BaMgCu (P4/nmm)

This crystal was modelled from BaMgAu (P4/nmm) by replacing Au by Cu.

How was it computed?
Our DFT code relaxed the cell in r2SCAN, with our DFT code's soft PAW datasets, plane waves to 500 eV, Gaussian smearing of 0.1 eV. A copy was also relaxed with PBEsol (our DFT code).

Computing times, on virtual CPUs of a shared AMD EPYC server
Method | k-points | One run
r2SCAN (our DFT code) | 8×8×4 | 40 s on 1 CPU
PBEsol (our DFT code) | 8×8×4 | 25 s on 1 CPU
r2SCAN+rVV10 (VASP) | 8×8×4 | not given
v2-sregTM (VASP) | 8×8×4 | not given
HSE06 (our DFT code) | 7×7×3 | 42 s on 4 CPUs
HSEsol (our DFT code) | 7×7×3 | 36 s on 4 CPUs
One run is the wall time to compute the 6-atom cell from scratch, at fixed geometry with those k-points, plus any analysis of its bands, orbitals and charges, which differs between methods.

The plasma energy is the unscreened one, from the bands' slopes on the Fermi surface, which was sampled on a fine grid of its own, and not on the k-mesh. It is not the plasmon's energy, which is shifted by transitions between bands. Among metals that have been measured, Drude fits to optical data mostly come within 10% of such values for simple and noble metals. They are up to about 40% lower for transition metals and their compounds, and lower still for strongly correlated ones. The mean over directions is a root mean square. The resistivity is only the part that phonons cause in a perfect, ordered crystal, by the Boltzmann equation with harmonic phonons and no thermal expansion. In tests, half of 74 compounds measured 1.1 to 2 times r2SCAN's value, or 1.2 to 2.1 times PBEsol's, in part from their defects. A quarter measured more, carbides often several times as much, and a few about a third less than was computed. The mean over directions is the inverse of the mean conductivity, and is near a polycrystal's value.

Where are the atoms?
{"space_group": "P4/nmm (No. 129, origin choice 1)", "abc_angstrom": [4.356, 4.356, 9.597], "angles": [90, 90, 90], "sites": [["Mg", "2a", 0, 0, 0], ["Ba", "2c", 0.5, 0, 0.3192], ["Cu", "2c", 0, 0.5, 0.1722]]}

What does the calculation predict?
Formation energy (eV/atom): r2SCAN gives −0.010, PBEsol gives −0.009
Volume per atom (Å³): r2SCAN gives 30.35, PBEsol gives 28.27
Resistivity from phonons at 300 K (mean over directions), in μΩ cm: r2SCAN gives 29.2, PBEsol gives 26.9
Drude plasma energy (mean over directions), in eV: r2SCAN gives 4.06, PBEsol gives 4.20

It has no band gap in r2SCAN. It has none in HSE06 or HSEsol either. The machine-learned potential PET-OMAD-S has no result, as it relaxes the parent to another structure.

What is known of its stability?
At 0 K, r2SCAN finds no imaginary vibration in a supercell of 108 atoms.